Relaxed structures: ZrO2

The outermost plane of Zr on both faces of a (100) film of ZrO2 was replaced by Ti, Sn or Hf. The film has 15 atoms in its cell. They relaxed, at the in-plane lattice that an earlier step gave it.

A (100) film of ZrO2, about 9 Å thick, relaxed in PBE (VASP):
15
Lattice="3.6214 0 0 0 5.2832 0 0 0 20.2219" pbc="T T F"
O 0 1.409 6.413
O 0 3.902 6.481
Zr 1.811 2.541 6.725
Zr 0 5.231 8.058
O 1.811 1.16 8.257
O 1.811 3.841 8.286
O 0 1.945 10.111
Zr 1.811 2.834 10.111
O 0 4.563 10.111
O 1.811 3.841 11.936
O 1.811 1.16 11.965
Zr 0 5.231 12.164
Zr 1.811 2.541 13.497
O 0 3.902 13.741
O 0 1.409 13.808

A (100) film of ZrO2, about 9 Å thick, with Ti for the outermost Zr, relaxed in PBE (VASP):
15
Lattice="3.6214 0 0 0 5.2832 0 0 0 20.3909" pbc="T T F"
O 0 3.968 6.597
O 0 1.581 6.657
Ti 1.811 2.529 6.965
Zr 0 5.225 8.134
O 1.811 1.137 8.321
O 1.811 3.759 8.364
O 0 1.865 10.195
Zr 1.811 2.762 10.195
O 0 4.487 10.195
O 1.811 3.759 12.027
O 1.811 1.137 12.07
Zr 0 5.225 12.257
Ti 1.811 2.529 13.426
O 0 1.581 13.734
O 0 3.968 13.794

A (100) film of ZrO2, about 9 Å thick, with Sn for the outermost Zr, relaxed in PBE (VASP):
15
Lattice="3.6214 0 0 0 5.2832 0 0 0 20.3909" pbc="T T F"
O 0 1.48 6.452
O 0 4.016 6.539
Sn 1.811 2.619 6.724
Zr 0 5.253 8.233
O 1.811 1.089 8.307
O 1.811 3.789 8.407
O 0 1.809 10.195
Zr 1.811 2.745 10.195
O 0 4.464 10.195
O 1.811 3.789 11.984
O 1.811 1.089 12.084
Zr 0 5.253 12.158
Sn 1.811 2.619 13.667
O 0 1.48 13.939
O 0 4.016 13.852

A (100) film of ZrO2, about 9 Å thick, with Hf for the outermost Zr, relaxed in PBE (VASP):
15
Lattice="3.6214 0 0 0 5.2832 0 0 0 20.3909" pbc="T T F"
O 0 1.419 6.509
O 0 3.883 6.572
Hf 1.811 2.536 6.83
Zr 0 5.23 8.135
O 1.811 1.163 8.334
O 1.811 3.837 8.364
O 0 1.957 10.195
Zr 1.811 2.843 10.195
O 0 4.574 10.195
O 1.811 3.837 12.026
O 1.811 1.163 12.057
Zr 0 5.23 12.256
Hf 1.811 2.536 13.561
O 0 3.883 13.819
O 0 1.419 13.882
